Relaxed structures: AlBN2

In AlBN2, every Al atom was replaced by Sc, In or Sb. Each began in the structure of AlBN2, and the atoms and the lattice relaxed within its symmetry.

AlBN2 (R3), unstable to distortion according to a learned potential, relaxed in PBE+D3(BJ) (VASP):
{"group": "R3", "cell": {"a": 4.869, "c": 18.909}, "sites": [["Al", "3a", 0, 0, 0.4249], ["Al", "3a", 0, 0, 0.7319], ["Al", "3a", 0, 0, 0.9272], ["B", "3a", 0, 0, 0.082], ["B", "3a", 0, 0, 0.2516], ["B", "3a", 0, 0, 0.5845], ["N", "9b", 0.0418, 0.3738, 0.7468], ["N", "9b", 0.0495, 0.7155, 0.2525]]}

ScBN2 (R3), held on the lattice of AlBN2, relaxed in PBE+D3(BJ) (VASP):
{"group": "R3", "cell": {"a": 4.868, "c": 18.903}, "sites": [["B", "3a", 0, 0, 0.0828], ["B", "3a", 0, 0, 0.2499], ["B", "3a", 0, 0, 0.5821], ["N", "9b", 0.0297, 0.3009, 0.0707], ["N", "9b", 0.0753, 0.7394, 0.2507], ["Sc", "3a", 0, 0, 0.4592], ["Sc", "3a", 0, 0, 0.7037], ["Sc", "3a", 0, 0, 0.9582]]}
